Relaxed structures: Ta6VRu

In Ta6VRu, every V atom was replaced by Ti, Zr or Hf. Each began in the structure of Ta6VRu, and the atoms and the lattice relaxed within its symmetry.

Ta6VRu (I4/mmm), relaxed in PBEsol (Quantum ESPRESSO):
{"group": "I4/mmm", "cell": {"a": 4.513, "c": 12.91}, "sites": [["Ru", "2b", 0, 0, 0.5], ["Ta", "4e", 0, 0, 0.2461], ["Ta", "8g", 0, 0.5, 0.1194], ["V", "2a", 0, 0, 0]]}

Ta6TiRu (I4/mmm), relaxed in PBEsol (Quantum ESPRESSO):
{"group": "I4/mmm", "cell": {"a": 4.571, "c": 12.824}, "sites": [["Ru", "2b", 0, 0, 0.5], ["Ta", "4e", 0, 0, 0.246], ["Ta", "8g", 0, 0.5, 0.1212], ["Ti", "2a", 0, 0, 0]]}

Ta6ZrRu (I4/mmm), relaxed in PBEsol (Quantum ESPRESSO):
{"group": "I4/mmm", "cell": {"a": 4.613, "c": 12.989}, "sites": [["Ru", "2b", 0, 0, 0.5], ["Ta", "4e", 0, 0, 0.248], ["Ta", "8g", 0, 0.5, 0.1237], ["Zr", "2a", 0, 0, 0]]}

Ta6HfRu (I4/mmm), relaxed in PBEsol (Quantum ESPRESSO):
{"group": "I4/mmm", "cell": {"a": 4.62, "c": 12.936}, "sites": [["Hf", "2a", 0, 0, 0], ["Ru", "2b", 0, 0, 0.5], ["Ta", "4e", 0, 0, 0.247], ["Ta", "8g", 0, 0.5, 0.1241]]}

Ta6ZrRu (I4/mmm), held on the lattice of Ta6VRu, relaxed in r2SCAN (VASP):
{"group": "I4/mmm", "cell": {"a": 4.548, "c": 13.033}, "sites": [["Ru", "2b", 0, 0, 0.5], ["Ta", "4e", 0, 0, 0.2479], ["Ta", "8g", 0, 0.5, 0.1233], ["Zr", "2a", 0, 0, 0]]}

Ta6ZrRu (I4/mmm), held on the lattice of Ta6VRu, relaxed in PBEsol (Quantum ESPRESSO):
{"group": "I4/mmm", "cell": {"a": 4.513, "c": 12.91}, "sites": [["Ru", "2b", 0, 0, 0.5], ["Ta", "4e", 0, 0, 0.2485], ["Ta", "8g", 0, 0.5, 0.1234], ["Zr", "2a", 0, 0, 0]]}
